Trigonal Mg2InNbO6 from first principles

This crystal was derived from Mg2ScNbO6 (R3) by replacing Sc by La, then replacing La by In.

How was it computed?
The geometry is from PBEsol (our DFT code, 420 eV cutoff) under symmetry constraints. Values from the hybrid HSE06 (our DFT code), the machine-learned potential MACE-MPA-0 and r2SCAN-L (VASP) follow a separate relaxation.

Computing times, on virtual CPUs of a shared AMD EPYC server
Method | k-points | One run
PBEsol (our DFT code) | 8×8×8 | 54 s on 1 CPU
r2SCAN-L (VASP) | 8×8×8 | not given
r2SCAN (our DFT code) | 8×8×8 | 52 s on 1 CPU
HSE06 (our DFT code) | 8×8×8 | 73 s on 8 CPUs
HISS (our DFT code) | 8×8×8 | 60 s on 8 CPUs
MACE-MPA-0 | n/a | under 1 s on 1 CPU
One run is the wall time to compute the 10-atom cell from scratch, at fixed geometry with those k-points, plus any analysis of its bands, orbitals and charges, which differs between methods.

r2SCAN-L is an orbital-free form of r2SCAN, which takes the density's Laplacian in place of the kinetic energy density. r2SCAN-L typically makes a semiconductor's gap 0.8 eV too narrow.

Where are the atoms?
Trigonal, R3 (No. 146, hexagonal axes), with a = 5.246 Å, c = 14.102 Å
O 9b (0.0282, 0.3421, 0.2679), 9b (0.2848, 0.2942, 0.1066)
Mg 3a (0, 0, 0.9997), 3a (0, 0, 0.4976)
In 3a (0, 0, 0.7132)
Nb 3a (0, 0, 0.2070)

Mg has 6 O at 2.01 to 2.21 Å; Nb has 6 O at 1.93 to 2.08 Å; In has 6 O at 2.09 to 2.29 Å.

What does the calculation predict?
Property | Method and value
Band gap (eV) | PBEsol gives 3.35, HSE06 gives 4.97, r2SCAN-L gives 3.45
Formation energy (eV/atom) | PBEsol gives −2.486, HSE06 gives −2.511, MACE-MPA-0 gives −2.544
Volume per atom (Å³) | PBEsol gives 11.20, HSE06 gives 11.16, MACE-MPA-0 gives 11.69, r2SCAN-L gives 11.22
Bulk modulus (GPa) | MACE-MPA-0 gives 151
Harmonic-mean electron mass (m_e) | HSE06 gives 1.129, r2SCAN-L gives 1.291
Harmonic-mean hole mass (m_e) | HSE06 gives 1.69, r2SCAN-L gives 1.94
Shear modulus (GPa) | MACE-MPA-0 gives 72

In PBEsol the gap is indirect; the valence edge is mainly O p.

What is known of its stability?
At 0 K, PBEsol finds no imaginary vibration at the zone centre.